Relaxed structures from a DFT study of Ti on Cd's site in CdSe (P63mc)

They can include metastable forms and reference structures, such as a clean host or a free molecule. Learned potentials proposed many of the starting structures, and made any amorphous part.

A periodic cell (Cd23Se24Ti, charge +2), relaxed in r2SCAN+rVV10:
48
Lattice="8.6326 0 -7.0431 -4.3163 7.476 -7.0431 4.3163 7.476 7.0431" pbc="T T T"
Cd 2.122 8.693 -10.569
Se 4.306 4.978 -7.927
Se 2.149 8.734 -7.94
Se 6.47 8.724 -7.936
Cd 4.289 2.526 -6.997
Ti 8.631 2.497 -7.036
Cd 2.154 6.237 -7.027
Cd 6.418 6.242 -7.035
Cd 4.313 9.974 -7.019
Cd 8.639 9.958 -7.022
Cd 6.491 13.658 -7.035
Se 8.641 2.484 -4.614
Se 4.31 2.497 -4.364
Se -2.159 6.221 -4.365
Se 2.146 6.236 -4.379
Se 6.47 6.23 -4.414
Se 0.004 9.971 -4.41
Se 4.316 9.972 -4.387
Se 8.634 9.956 -4.375
Se 6.479 13.706 -4.412
Cd 0.01 4.959 -3.571
Cd 4.31 5.006 -3.529
Cd 8.616 5.028 -3.523
Cd -2.099 8.7 -3.518
Cd 2.164 8.727 -3.513
Cd 6.468 8.724 -3.518
Cd 8.621 12.449 -3.524
Cd 0.018 12.453 -3.519
Cd 4.324 12.46 -3.514
Se 4.319 4.994 -0.89
Se 8.636 4.989 -0.896
Se 2.144 8.689 -0.872
Se 6.507 8.715 -0.874
Se 0.005 12.451 -0.88
Se 4.311 12.484 -0.871
Se 1.977 1.344 -0.8
Se 0.004 4.782 -0.808
Se 10.961 8.828 -0.797
Cd 4.346 2.537 0.012
Cd 2.206 6.233 0.05
Cd 6.476 6.232 0.02
Cd 4.32 9.964 -0.04
Cd 2.142 13.657 0.044
Se 4.315 9.958 2.619
Se 2.163 6.218 2.68
Se 6.481 6.229 2.667
Cd 2.167 8.729 3.476
Cd 6.455 8.718 3.477

A periodic cell (Cd23Se24Ti, atomic moments summing to 1.6 μB), relaxed in r2SCAN+rVV10:
48
Lattice="8.6326 0 -7.0431 -4.3163 7.476 -7.0431 4.3163 7.476 7.0431" pbc="T T T"
Cd 4.316 4.986 -10.565
Cd 6.461 8.734 -10.578
Se 4.305 4.976 -7.917
Se 2.155 8.721 -7.928
Se 6.467 8.721 -7.929
Cd 6.469 6.226 -7.059
Cd 4.321 2.481 -7.031
Cd -2.164 6.233 -7.026
Cd 2.152 6.231 -7.038
Cd 4.312 9.963 -7.034
Cd 8.631 9.954 -7.038
Se 8.634 2.502 -4.47
Se 4.315 2.492 -4.381
Se -2.148 6.229 -4.378
Se 2.155 6.231 -4.392
Se 6.476 6.235 -4.408
Se 0.003 9.968 -4.401
Se 4.317 9.973 -4.389
Se 8.638 9.966 -4.391
Se 6.481 13.712 -4.408
Cd 2.159 1.247 -3.496
Cd 6.495 1.256 -3.532
Cd 0.009 4.98 -3.492
Cd 4.32 4.991 -3.521
Cd 8.632 4.981 -3.528
Cd 2.158 8.722 -3.517
Cd 6.477 8.722 -3.52
Cd 0.012 12.454 -3.514
Cd 4.327 12.47 -3.521
Se 4.315 4.981 -0.873
Se 8.628 4.977 -0.882
Se 2.156 8.704 -0.87
Se 6.48 8.715 -0.875
Se 10.828 8.745 -0.853
Se 0.002 12.448 -0.867
Se 4.306 12.467 -0.875
Se 2.103 1.269 -0.843
Se 0 4.927 -0.841
Ti -0.011 2.487 -0.019
Cd 4.308 2.482 -0.008
Cd 2.156 6.217 0.021
Cd 6.471 6.224 0.007
Cd 10.786 6.228 -0.017
Cd 4.317 9.966 -0.014
Se 4.326 9.973 2.635
Se 2.167 6.237 2.668
Se 6.479 6.236 2.653
Cd 2.17 8.735 3.534

A periodic cell (Cd23Se24Ti, charge +1, atomic moments summing to 0.9 μB), relaxed in r2SCAN+rVV10:
48
Lattice="8.6326 0 -7.0431 -4.3163 7.476 -7.0431 4.3163 7.476 7.0431" pbc="T T T"
Se 4.308 4.973 -7.921
Se 2.156 8.73 -7.942
Se 6.474 8.712 -7.936
Cd 4.325 2.498 -7.01
Cd 2.156 6.236 -7.037
Cd 6.453 6.221 -7.046
Cd 4.32 9.969 -7.029
Cd 8.638 9.951 -7.03
Cd 6.497 13.691 -7.048
Se 8.653 2.484 -4.552
Se 4.316 2.484 -4.367
Se -2.147 6.211 -4.373
Se 2.15 6.229 -4.39
Se 6.478 6.22 -4.409
Se 0.011 9.965 -4.415
Se 4.322 9.965 -4.391
Se 8.641 9.954 -4.385
Se 6.482 13.705 -4.414
Cd 6.484 1.237 -3.543
Cd 0.017 4.954 -3.532
Cd 4.314 4.993 -3.529
Cd 8.632 4.991 -3.53
Cd -2.119 8.705 -3.53
Cd 2.164 8.721 -3.518
Cd 6.477 8.714 -3.522
Cd 0.014 12.45 -3.52
Cd 4.326 12.459 -3.518
Cd 8.628 12.451 -3.522
Se 4.323 4.987 -0.884
Se 8.646 4.987 -0.89
Se 2.153 8.688 -0.873
Se 6.507 8.713 -0.875
Se 0.01 12.445 -0.879
Se 4.313 12.472 -0.875
Se 2.041 1.295 -0.811
Se -0.006 4.84 -0.826
Se 10.921 8.8 -0.835
Ti 0.013 2.491 -0.005
Cd 4.329 2.506 -0.009
Cd 2.176 6.212 0.029
Cd 6.48 6.227 0.012
Cd 4.326 9.957 -0.036
Cd 2.153 13.68 0.026
Se 4.327 9.956 2.619
Se 2.166 6.224 2.666
Se 6.482 6.23 2.663
Cd 2.176 8.729 3.504
Cd 6.466 8.717 3.519

A periodic cell (Cd47Se48Ti, charge +2), relaxed in r2SCAN+rVV10:
96
Lattice="0 0 14.0861 12.9489 7.476 0 0 14.9521 0" pbc="T T T"
Ti 0.001 2.49 0.01
Cd 4.354 2.537 0.027
Cd 2.213 6.237 0.04
Cd 6.481 6.235 0.02
Cd 4.315 9.966 0.007
Cd 8.601 10.011 0.04
Cd 2.135 13.649 0.04
Cd 6.465 13.706 0.021
Cd 10.728 13.712 0.028
Cd 8.631 17.442 0.001
Cd 12.945 17.433 0.02
Cd 10.812 21.126 0.027
Se 0.002 2.489 2.428
Se 4.319 2.503 2.65
Se 4.316 9.966 2.646
Se 8.634 17.442 2.641
Se 10.802 21.174 2.65
Se 2.165 6.221 2.66
Se 6.477 6.23 2.656
Se 0 9.962 2.656
Se 8.634 9.979 2.66
Se 2.148 13.699 2.661
Se 6.47 13.707 2.657
Se 10.779 13.698 2.651
Cd 2.161 8.732 3.544
Cd 6.462 8.716 3.544
Cd 10.741 8.687 3.524
Cd 4.325 12.448 3.545
Cd 12.942 12.518 3.526
Cd 2.217 16.168 3.529
Cd 6.487 16.195 3.541
Cd 10.788 16.207 3.54
Cd 8.625 19.926 3.539
Cd 4.333 4.992 3.558
Cd 8.614 12.471 3.56
Cd 12.946 19.913 3.558
Se 2.148 1.25 6.15
Se -0.001 4.967 6.147
Se 10.801 8.725 6.147
Se 4.315 4.98 6.193
Se 2.16 8.712 6.181
Se 6.478 8.725 6.182
Se 4.309 12.458 6.182
Se 8.634 12.458 6.195
Se 6.468 16.201 6.178
Se 10.789 16.186 6.178
Se 8.639 19.936 6.177
Se 12.947 19.934 6.194
Cd 0 2.488 7.024
Cd 2.155 6.225 7.047
Cd 6.481 6.231 7.044
Cd -0.001 9.958 7.044
Cd 8.636 9.964 7.048
Cd 2.158 13.706 7.048
Cd 6.468 13.707 7.045
Cd 8.633 17.441 7.044
Cd 10.79 6.23 7.051
Cd 4.316 9.964 7.054
Cd 10.794 13.702 7.052
Cd 4.315 17.441 7.053
Se 0.001 2.487 9.678
Se 2.149 6.225 9.708
Se 6.479 6.23 9.688
Se 10.789 6.237 9.712
Se 0.001 9.959 9.688
Se 4.316 9.964 9.703
Se 8.639 9.957 9.709
Se 2.162 13.711 9.71
Se 6.47 13.705 9.689
Se 10.804 13.697 9.713
Se 4.307 17.433 9.714
Se 8.633 17.441 9.693
Cd 2.149 1.243 10.523
Cd 0.005 4.97 10.522
Cd 4.326 4.987 10.533
Cd 10.795 8.724 10.518
Cd 0 12.443 10.533
Cd 8.622 12.463 10.533
Cd 2.157 8.726 10.564
Cd 6.466 8.714 10.564
Cd 4.324 12.452 10.562
Cd 6.482 16.191 10.557
Cd 10.79 16.202 10.554
Cd 8.624 19.927 10.556
Se 4.318 4.988 13.186
Se 8.645 5.003 13.208
Se 2.145 8.697 13.216
Se 6.502 8.727 13.215
Se 0.001 12.452 13.185
Se 4.298 12.479 13.214
Se 8.624 12.458 13.185
Se 6.45 16.195 13.21
Se 10.799 16.171 13.207
Se 1.981 1.343 13.296
Se 10.97 8.825 13.289
Se 12.947 12.253 13.295

A periodic cell (Cd47Se48Ti, atomic moments summing to 1.6 μB), relaxed in r2SCAN+rVV10:
96
Lattice="0 0 14.0861 12.9489 7.476 0 0 14.9521 0" pbc="T T T"
Cd 2.156 6.218 0.022
Cd 6.472 6.228 0.004
Cd 0.001 9.966 0.004
Cd 4.314 9.966 0.006
Cd 8.637 9.958 0.013
Cd 2.153 13.71 0.018
Cd 6.472 13.702 0.004
Cd 8.631 17.442 0.001
Se 0.002 2.503 2.574
Se 4.314 2.492 2.64
Se 10.793 6.238 2.634
Se 10.791 13.706 2.634
Se 8.633 17.445 2.647
Se 2.162 6.231 2.664
Se 6.477 6.231 2.65
Se 0 9.969 2.65
Se 4.318 9.969 2.653
Se 8.639 9.968 2.657
Se 2.155 13.71 2.661
Se 6.475 13.707 2.65
Cd 2.145 1.259 3.509
Cd -0.001 4.982 3.515
Cd 4.322 4.981 3.528
Cd 8.639 4.987 3.52
Cd 2.159 8.726 3.53
Cd 6.477 8.723 3.527
Cd 10.812 8.733 3.512
Cd 4.316 12.462 3.528
Cd 8.636 12.463 3.524
Cd 6.473 16.201 3.522
Cd 10.79 16.195 3.522
Cd 12.943 19.939 3.525
Se 2.16 1.247 6.158
Se 0.003 4.989 6.163
Se 4.317 4.984 6.174
Se 8.636 4.987 6.168
Se 2.159 8.723 6.176
Se 6.477 8.724 6.174
Se 10.794 8.725 6.16
Se 0 12.463 6.172
Se 4.316 12.462 6.175
Se 8.636 12.462 6.171
Se 6.475 16.199 6.169
Se 10.793 16.198 6.169
Cd 0.004 2.495 7.033
Cd 4.316 2.49 7.047
Cd 6.477 6.231 7.046
Cd 10.792 6.236 7.047
Cd 0 9.971 7.048
Cd 8.638 9.969 7.046
Cd 2.159 13.711 7.048
Cd 6.477 13.707 7.047
Cd 10.795 13.707 7.05
Cd 8.634 17.446 7.043
Cd 2.159 6.23 7.051
Cd 4.318 9.969 7.051
Se 0.01 2.498 9.679
Se 4.314 2.49 9.695
Se 2.158 6.229 9.698
Se 6.475 6.231 9.693
Se 10.794 6.243 9.695
Se 0.003 9.97 9.694
Se 4.317 9.969 9.698
Se 8.638 9.967 9.694
Se 2.16 13.713 9.696
Se 6.476 13.704 9.694
Se 10.802 13.7 9.698
Se 8.635 17.444 9.69
Cd 2.159 1.248 10.59
Cd 0.009 4.981 10.594
Cd 4.318 4.982 10.57
Cd 8.636 4.987 10.562
Cd 2.159 8.721 10.575
Cd 6.478 8.723 10.57
Cd 10.803 8.736 10.577
Cd 0.001 12.464 10.567
Cd 4.316 12.462 10.573
Cd 8.636 12.459 10.567
Cd 6.476 16.198 10.566
Cd 10.793 16.196 10.564
Se 2.103 1.27 13.244
Se 0 4.928 13.245
Se 4.313 4.98 13.217
Se 8.626 4.981 13.207
Se 2.158 8.71 13.222
Se 6.475 8.721 13.217
Se 10.828 8.746 13.233
Se 8.626 12.449 13.213
Se 0.002 12.459 13.214
Se 4.308 12.46 13.22
Se 6.473 16.194 13.212
Se 10.791 16.199 13.21
Cd 10.786 6.229 14.07
Ti 12.938 9.964 14.067
Cd 10.785 13.703 14.071
Cd 4.309 17.435 14.078

A periodic cell (Cd47Se48Ti, charge +1, atomic moments summing to 0.9 μB), relaxed in r2SCAN+rVV10:
96
Lattice="0 0 14.0861 12.9489 7.476 0 0 14.9521 0" pbc="T T T"
Cd 4.322 2.512 0.008
Cd 2.175 6.222 0.023
Cd 6.478 6.233 0.014
Cd 4.319 9.959 0.008
Cd 8.638 9.984 0.027
Cd 2.145 13.669 0.031
Cd 6.465 13.706 0.017
Cd 10.75 13.711 0.021
Cd 12.944 17.437 0.016
Cd 8.631 17.453 0.003
Cd 10.808 21.177 0.013
Se 0.02 2.499 2.492
Se 4.327 2.501 2.644
Se 8.636 17.446 2.647
Se 10.799 21.184 2.648
Se 2.168 6.23 2.656
Se 6.477 6.23 2.655
Se 0 9.967 2.657
Se 4.32 9.967 2.651
Se 8.638 9.972 2.659
Se 2.154 13.701 2.666
Se 6.474 13.706 2.658
Se 10.787 13.702 2.657
Cd 0.006 5.003 3.516
Cd 4.328 4.987 3.545
Cd 2.161 8.73 3.537
Cd 6.473 8.72 3.537
Cd 10.798 8.722 3.5
Cd 4.322 12.453 3.541
Cd 8.626 12.466 3.547
Cd 2.19 16.194 3.515
Cd 6.484 16.198 3.534
Cd 10.79 16.201 3.536
Cd 8.634 19.935 3.531
Cd 12.946 19.926 3.546
Se 10.802 8.726 6.141
Se 2.154 1.249 6.151
Se 0.001 4.974 6.152
Se 4.317 4.981 6.186
Se 2.161 8.716 6.179
Se 6.479 8.725 6.179
Se 0.001 12.461 6.187
Se 4.313 12.459 6.183
Se 8.635 12.461 6.188
Se 6.471 16.202 6.177
Se 10.791 16.191 6.179
Se 8.64 19.938 6.173
Cd 0.001 2.489 7.031
Cd 2.155 6.224 7.049
Cd 6.481 6.231 7.046
Cd 10.793 6.238 7.046
Cd 0.001 9.963 7.047
Cd 8.642 9.964 7.043
Cd 6.472 13.708 7.048
Cd 8.634 17.445 7.047
Cd 4.312 2.488 7.055
Cd 4.318 9.966 7.056
Cd 2.159 13.711 7.052
Cd 10.797 13.702 7.054
Se 0.004 2.49 9.68
Se 2.15 6.226 9.704
Se 6.477 6.231 9.692
Se 10.791 6.24 9.698
Se 0.002 9.966 9.693
Se 4.317 9.966 9.704
Se 8.638 9.963 9.694
Se 2.162 13.717 9.707
Se 6.475 13.705 9.693
Se 10.806 13.698 9.708
Se 4.309 17.437 9.709
Se 8.634 17.444 9.696
Cd 2.15 1.25 10.566
Cd 0.008 4.97 10.566
Cd 4.322 4.987 10.551
Cd 8.632 4.983 10.562
Cd 2.157 8.724 10.572
Cd 6.475 8.72 10.569
Cd 10.795 8.728 10.554
Cd 0 12.456 10.551
Cd 4.321 12.458 10.571
Cd 8.631 12.459 10.553
Cd 6.48 16.195 10.565
Cd 10.792 16.2 10.564
Se 4.317 4.988 13.201
Se 8.646 5.005 13.213
Se 2.151 8.701 13.221
Se 6.5 8.726 13.219
Se 10.923 8.798 13.244
Se 4.306 12.461 13.22
Se 8.618 12.457 13.203
Se 6.458 16.201 13.216
Se 10.789 16.187 13.215
Se 12.945 19.928 13.202
Se 2.044 1.278 13.278
Se 12.923 12.345 13.28
Ti 0.018 2.502 14.073

A periodic cell (Cd23Se24Ti, charge +1, net moment 1 μB), relaxed in HSE06:
48
Lattice="8.6326 0 -7.0431 -4.3163 7.476 -7.0431 4.3163 7.476 7.0431" pbc="T T T"
Se 4.302 4.971 -7.92
Se 2.153 8.725 -7.942
Se 6.47 8.713 -7.939
Cd 4.321 2.499 -7.016
Cd 2.151 6.232 -7.036
Cd 6.44 6.228 -7.046
Cd 8.634 9.948 -7.033
Cd 4.317 9.966 -7.031
Cd 6.491 13.675 -7.043
Se 8.652 2.496 -4.53
Se 4.319 2.491 -4.377
Se -2.144 6.217 -4.364
Se 2.152 6.229 -4.385
Se 6.479 6.226 -4.411
Se 0.017 9.969 -4.414
Se 4.328 9.968 -4.392
Se 8.641 9.957 -4.388
Se 6.488 13.708 -4.407
Cd 6.479 1.239 -3.541
Cd 0.019 4.955 -3.531
Cd 4.32 4.995 -3.529
Cd 8.633 5.006 -3.527
Cd -2.115 8.715 -3.533
Cd 2.171 8.723 -3.518
Cd 6.482 8.715 -3.521
Cd 8.631 12.448 -3.521
Cd 0.02 12.452 -3.52
Cd 4.331 12.46 -3.52
Se 4.322 4.982 -0.883
Se 8.641 4.982 -0.891
Se 2.151 8.691 -0.872
Se 6.51 8.712 -0.875
Se 0.006 12.441 -0.875
Se 4.31 12.465 -0.875
Se 2.038 1.269 -0.83
Se -0.003 4.873 -0.809
Se 10.91 8.764 -0.849
Ti 0.002 2.493 -0.007
Cd 4.325 2.503 -0.009
Cd 2.188 6.219 0.031
Cd 6.48 6.224 0.01
Cd 4.326 9.953 -0.036
Cd 2.151 13.664 0.034
Se 4.33 9.96 2.621
Se 2.17 6.229 2.669
Se 6.487 6.231 2.657
Cd 2.175 8.734 3.496
Cd 6.471 8.718 3.507

A periodic cell (Cd23Se24Ti, net moment 2 μB), relaxed in HSE06:
48
Lattice="8.6326 0 -7.0431 -4.3163 7.476 -7.0431 4.3163 7.476 7.0431" pbc="T T T"
Cd 4.318 4.986 -10.564
Se 4.305 4.975 -7.916
Se 2.154 8.719 -7.923
Se 6.466 8.72 -7.924
Ti 8.621 2.487 -7.058
Cd 6.468 6.226 -7.056
Cd -2.162 6.227 -7.031
Cd 2.151 6.227 -7.039
Cd 4.311 9.963 -7.034
Cd 8.629 9.955 -7.04
Se 4.319 2.495 -4.387
Se 8.637 2.5 -4.443
Se -2.149 6.232 -4.383
Se 2.16 6.235 -4.393
Se 6.478 6.236 -4.405
Se 0.006 9.97 -4.4
Se 4.321 9.974 -4.389
Se 8.64 9.968 -4.393
Se 6.482 13.713 -4.405
Cd 2.165 1.247 -3.503
Cd 6.493 1.255 -3.528
Cd 0.01 4.987 -3.501
Cd 4.323 4.992 -3.521
Cd 8.634 4.983 -3.527
Cd -2.163 8.734 -3.53
Cd 2.161 8.725 -3.517
Cd 6.481 8.723 -3.521
Cd 0.012 12.457 -3.514
Cd 4.328 12.471 -3.522
Se 2.119 1.255 -0.853
Se -0.002 4.947 -0.854
Se 4.311 4.979 -0.873
Se 8.624 4.978 -0.879
Se 2.155 8.709 -0.87
Se 6.471 8.715 -0.874
Se 10.809 8.733 -0.862
Se -0.001 12.45 -0.868
Se 4.308 12.458 -0.875
Cd 4.308 2.481 -0.007
Cd 2.154 6.219 0.014
Cd 6.467 6.223 0.006
Cd 10.783 6.226 -0.014
Cd 4.314 9.964 -0.002
Cd 8.63 9.957 0.008
Se 4.326 9.974 2.648
Se 2.167 6.234 2.66
Se 6.479 6.236 2.652
Cd 2.168 8.73 3.53

A periodic cell (Cd23Se24Ti, charge +1, net moment 1 μB), relaxed in DD-RSH-CAM:
48
Lattice="8.6326 0 -7.0431 -4.3163 7.476 -7.0431 4.3163 7.476 7.0431" pbc="T T T"
Cd 2.17 8.709 -10.586
Se 4.304 4.973 -7.92
Se 2.159 8.725 -7.945
Se 6.468 8.713 -7.936
Cd 4.311 2.503 -7.01
Cd 2.154 6.233 -7.037
Cd 6.438 6.231 -7.043
Cd 8.633 9.948 -7.032
Cd 4.318 9.968 -7.03
Cd 6.492 13.688 -7.049
Se 8.664 2.488 -4.528
Se 4.32 2.488 -4.367
Se -2.146 6.215 -4.368
Se 2.155 6.232 -4.388
Se 6.481 6.224 -4.407
Se 0.016 9.969 -4.413
Se 4.327 9.967 -4.391
Se 8.642 9.957 -4.387
Se 6.487 13.704 -4.412
Cd 0.021 4.959 -3.539
Cd 4.319 4.996 -3.528
Cd 8.636 5 -3.53
Cd -2.109 8.707 -3.527
Cd 2.169 8.723 -3.518
Cd 6.482 8.715 -3.521
Cd 8.63 12.448 -3.521
Cd 0.02 12.451 -3.52
Cd 4.33 12.459 -3.52
Se 4.319 4.986 -0.882
Se 8.644 4.985 -0.892
Se 2.147 8.686 -0.872
Se 6.506 8.712 -0.874
Se 10.892 8.795 -0.855
Se 0.002 12.441 -0.876
Se 4.313 12.465 -0.874
Se 2.061 1.27 -0.803
Se -0.027 4.863 -0.832
Ti 0.007 2.486 -0.008
Cd 4.335 2.507 -0.008
Cd 2.176 6.211 0.027
Cd 6.481 6.225 0.01
Cd 4.324 9.953 -0.036
Cd 2.151 13.659 0.032
Se 4.33 9.96 2.622
Se 2.17 6.227 2.666
Se 6.487 6.234 2.659
Cd 2.177 8.731 3.493
Cd 6.468 8.718 3.518

A periodic cell (Cd23Se24Ti, net moment 2 μB), relaxed in DD-RSH-CAM:
48
Lattice="8.6326 0 -7.0431 -4.3163 7.476 -7.0431 4.3163 7.476 7.0431" pbc="T T T"
Cd 4.318 4.986 -10.564
Se 4.305 4.975 -7.916
Se 2.155 8.718 -7.922
Se 6.466 8.722 -7.923
Ti 8.621 2.488 -7.055
Cd 6.467 6.228 -7.056
Cd -0.005 9.958 -7.05
Cd -2.16 6.223 -7.031
Cd 2.151 6.226 -7.039
Cd 4.311 9.963 -7.033
Cd 8.629 9.956 -7.04
Se 4.32 2.495 -4.387
Se 8.637 2.5 -4.426
Se -2.15 6.232 -4.383
Se 2.161 6.235 -4.393
Se 6.478 6.236 -4.405
Se 0.006 9.97 -4.4
Se 4.321 9.974 -4.389
Se 8.638 9.969 -4.394
Se 6.482 13.712 -4.405
Cd 2.165 1.246 -3.506
Cd 6.491 1.253 -3.526
Cd 0.01 4.988 -3.505
Cd 4.323 4.992 -3.521
Cd 8.634 4.985 -3.525
Cd -2.161 8.733 -3.528
Cd 2.161 8.725 -3.517
Cd 6.481 8.723 -3.521
Cd 0.012 12.457 -3.514
Cd 4.327 12.47 -3.522
Se 2.132 1.247 -0.858
Se -0.003 4.963 -0.859
Se 4.311 4.979 -0.873
Se 8.623 4.977 -0.878
Se 2.155 8.71 -0.87
Se 6.47 8.715 -0.874
Se 10.797 8.727 -0.867
Se -0.001 12.45 -0.867
Se 4.31 12.457 -0.875
Cd 2.155 6.222 0.014
Cd 6.467 6.224 0.006
Cd 10.782 6.223 -0.014
Cd 4.313 9.964 -0.002
Cd 8.626 9.957 0.008
Se 4.325 9.974 2.648
Se 2.167 6.234 2.66
Se 6.48 6.235 2.651
Cd 2.166 8.729 3.527

A periodic cell (Cd23Se24Ti, charge +2), relaxed in HSE06:
48
Lattice="8.6326 0 -7.0431 -4.3163 7.476 -7.0431 4.3163 7.476 7.0431" pbc="T T T"
Cd 2.12 8.688 -10.57
Se 4.304 4.979 -7.926
Se 2.146 8.731 -7.943
Se 6.466 8.718 -7.941
Cd 4.282 2.531 -6.994
Ti 8.626 2.489 -7.042
Cd 2.151 6.237 -7.027
Cd 6.414 6.242 -7.037
Cd 4.311 9.971 -7.021
Cd 8.633 9.954 -7.022
Cd 6.491 13.65 -7.035
Se 8.64 2.489 -4.635
Se 4.313 2.5 -4.361
Se -2.156 6.223 -4.36
Se 2.146 6.238 -4.378
Se 6.471 6.232 -4.416
Se 0.007 9.974 -4.411
Se 4.319 9.974 -4.389
Se 8.638 9.956 -4.374
Se 6.483 13.708 -4.413
Cd 0.015 4.957 -3.572
Cd 4.311 5.01 -3.528
Cd 8.616 5.037 -3.527
Cd -2.094 8.704 -3.523
Cd 2.168 8.729 -3.512
Cd 6.47 8.724 -3.516
Cd 8.621 12.446 -3.524
Cd 0.026 12.453 -3.518
Cd 4.327 12.46 -3.512
Se 4.316 4.992 -0.886
Se 8.636 4.987 -0.9
Se 2.138 8.685 -0.867
Se 6.509 8.713 -0.871
Se 0.003 12.448 -0.877
Se 4.302 12.487 -0.868
Se 1.961 1.351 -0.792
Se 0 4.761 -0.797
Se 10.97 8.832 -0.793
Cd 4.348 2.537 0.011
Cd 6.477 6.23 0.02
Cd 4.318 9.962 -0.047
Cd 2.137 13.652 0.049
Cd 2.209 6.231 0.052
Se 4.318 9.963 2.617
Se 2.167 6.224 2.685
Se 6.486 6.236 2.668
Cd 2.174 8.736 3.472
Cd 6.455 8.723 3.475

A periodic cell (Cd23Se24Ti, charge +1, atomic moments summing to 0.9 μB), relaxed in HSE06:
48
Lattice="8.6326 0 -7.0431 -4.3163 7.476 -7.0431 4.3163 7.476 7.0431" pbc="T T T"
Cd 2.162 8.708 -10.581
Se 4.305 4.975 -7.92
Se 2.16 8.725 -7.941
Se 6.471 8.709 -7.938
Cd 4.31 2.504 -7.012
Cd 2.153 6.232 -7.037
Cd 6.45 6.222 -7.048
Cd 8.634 9.947 -7.031
Cd 4.32 9.967 -7.03
Cd 6.492 13.676 -7.046
Se 8.649 2.487 -4.533
Se 4.319 2.489 -4.372
Se -2.148 6.216 -4.372
Se 2.155 6.231 -4.387
Se 6.479 6.226 -4.412
Se 0.014 9.969 -4.411
Se 4.327 9.969 -4.392
Se 8.644 9.955 -4.385
Se 6.487 13.705 -4.411
Cd 0.019 4.958 -3.538
Cd 4.32 4.995 -3.528
Cd 8.631 4.999 -3.531
Cd -2.117 8.709 -3.532
Cd 2.17 8.723 -3.518
Cd 6.481 8.715 -3.521
Cd 8.631 12.448 -3.521
Cd 0.02 12.452 -3.521
Cd 4.33 12.461 -3.52
Se 4.319 4.984 -0.883
Se 8.641 4.983 -0.893
Se 2.15 8.69 -0.873
Se 6.505 8.711 -0.875
Se 0.007 12.441 -0.877
Se 4.309 12.469 -0.874
Se 2.056 1.296 -0.825
Se 0.007 4.855 -0.831
Se 10.892 8.777 -0.829
Ti -0.002 2.484 -0.007
Cd 4.335 2.506 -0.006
Cd 2.184 6.218 0.032
Cd 6.479 6.224 0.009
Cd 4.325 9.955 -0.036
Cd 2.149 13.675 0.028
Se 4.329 9.96 2.622
Se 2.167 6.23 2.672
Se 6.487 6.231 2.656
Cd 2.178 8.733 3.505
Cd 6.469 8.716 3.511

A periodic cell (Cd23Se24Ti, atomic moments summing to 1.7 μB), relaxed in HSE06:
48
Lattice="8.6326 0 -7.0431 -4.3163 7.476 -7.0431 4.3163 7.476 7.0431" pbc="T T T"
Cd 4.319 4.986 -10.564
Se 4.305 4.975 -7.915
Se 2.154 8.719 -7.924
Se 6.466 8.72 -7.925
Ti 8.621 2.487 -7.057
Cd 6.47 6.225 -7.057
Cd -2.162 6.228 -7.031
Cd 2.15 6.227 -7.039
Cd 4.311 9.963 -7.034
Cd 8.629 9.955 -7.04
Se 4.319 2.495 -4.386
Se 8.637 2.5 -4.446
Se -2.149 6.232 -4.384
Se 2.16 6.234 -4.392
Se 6.479 6.235 -4.405
Se 0.006 9.97 -4.4
Se 4.321 9.974 -4.389
Se 8.64 9.968 -4.393
Se 6.483 13.713 -4.406
Cd 2.164 1.247 -3.501
Cd 6.493 1.255 -3.529
Cd 0.009 4.986 -3.499
Cd 4.324 4.992 -3.522
Cd 8.635 4.982 -3.527
Cd -2.164 8.734 -3.53
Cd 2.161 8.724 -3.517
Cd 6.481 8.723 -3.521
Cd 0.011 12.457 -3.515
Cd 4.328 12.471 -3.522
Se 2.116 1.256 -0.852
Se -0.002 4.943 -0.852
Se 4.311 4.979 -0.874
Se 8.624 4.978 -0.879
Se 2.155 8.708 -0.87
Se 6.472 8.715 -0.874
Se 10.812 8.736 -0.86
Se -0.001 12.451 -0.868
Se 4.308 12.459 -0.875
Cd 4.307 2.481 -0.007
Cd 2.152 6.219 0.015
Cd 6.467 6.223 0.006
Cd 10.783 6.227 -0.014
Cd 4.314 9.964 -0.002
Cd 8.63 9.956 0.008
Se 4.326 9.974 2.648
Se 2.167 6.235 2.66
Se 6.479 6.236 2.652
Cd 2.168 8.73 3.531

A periodic cell (Cd23Se24Ti, charge +2), relaxed in DD-RSH-CAM:
48
Lattice="8.6326 0 -7.0431 -4.3163 7.476 -7.0431 4.3163 7.476 7.0431" pbc="T T T"
Cd 2.091 8.674 -10.572
Se 4.318 4.977 -7.931
Se 2.142 8.704 -7.945
Se 6.44 8.725 -7.935
Cd 4.251 2.534 -7.007
Cd 2.151 6.192 -7.036
Cd 6.409 6.259 -7.012
Cd 8.632 9.917 -7.032
Cd 4.273 9.989 -7.025
Cd 6.514 13.674 -7.042
Se 8.632 2.484 -4.644
Se 4.317 2.523 -4.368
Se -2.148 6.245 -4.354
Se 2.141 6.232 -4.386
Se 6.487 6.223 -4.4
Se 8.62 9.945 -4.378
Se 0.021 9.963 -4.407
Se 4.319 9.999 -4.392
Se 6.503 13.701 -4.416
Cd 0.005 4.947 -3.582
Cd 4.312 5.04 -3.52
Cd 8.649 5.022 -3.538
Cd -2.1 8.734 -3.513
Cd 2.2 8.714 -3.516
Cd 6.439 8.713 -3.516
Cd -0.002 12.438 -3.516
Cd 8.656 12.431 -3.53
Cd 4.325 12.5 -3.516
Se 4.298 4.987 -0.882
Se 8.654 4.996 -0.908
Se 2.155 8.679 -0.869
Se 6.505 8.684 -0.873
Se 0.004 12.429 -0.875
Se 4.286 12.486 -0.87
Se 1.956 1.358 -0.785
Se -0.019 4.768 -0.797
Se 10.984 8.857 -0.785
Ti 0.003 2.505 0.004
Cd 4.373 2.535 0.014
Cd 6.476 6.187 0.018
Cd 4.341 9.965 -0.046
Cd 2.184 6.227 0.058
Cd 2.122 13.657 0.058
Se 4.337 9.954 2.618
Se 6.467 6.232 2.668
Se 2.171 6.253 2.689
Cd 6.488 8.717 3.475
Cd 2.17 8.777 3.483
